Relaxed structures: Li2AcAlSe3S

In Li2AcAlSe3S, a fraction x of the Se atoms was replaced by Te. Every composition used one cell of 8 atoms with 3 of these sites, and the atoms and the lattice relaxed.

Li2AcAlTeSe2S (P1), relaxed in PBEsol:
8
Lattice="-3.3237 3.3164 3.8904 3.3467 -3.355 3.9443 3.597 3.6286 -3.9235" pbc="T T T"
Se 2.127 2.151 -1.234
Ac 0.062 0.074 0.04
Al 3.573 3.446 0.144
S 4.962 2.239 1.438
Se 2.251 4.949 1.445
Li 3.615 0.126 1.638
Li -0.007 3.529 1.586
Te 1.483 1.493 2.745

Li2AcAlTe2SeS (Cm), relaxed in PBEsol:
{"group": "Cm", "cell": {"a": 7.893, "b": 10.618, "c": 6.052, "beta": 129.27}, "sites": [["Ac", "2a", 0.015, 0, 0.004], ["Al", "2a", 0.0414, 0.5, 0.0204], ["Li", "4b", 0.4241, 0.2583, 0.4943], ["S", "2a", 0.3956, 0.5, 0.4105], ["Se", "2a", 0.4968, 0, 0.5929], ["Te", "4b", 0.3515, 0.2074, 0.9918]]}

Li2AcAlTe3S (Cm), relaxed in PBEsol:
{"group": "Cm", "cell": {"a": 8.043, "b": 10.577, "c": 6.295, "beta": 128.25}, "sites": [["Ac", "2a", 0.4923, 0.5, 0.0076], ["Al", "2a", 0.4553, 0, 0.9482], ["Li", "4b", 0.0539, 0.2309, 0.5156], ["S", "2a", 0.1106, 0, 0.5882], ["Te", "2a", 0.0143, 0.5, 0.4062], ["Te", "4b", 0.1598, 0.2934, 0.0093]]}
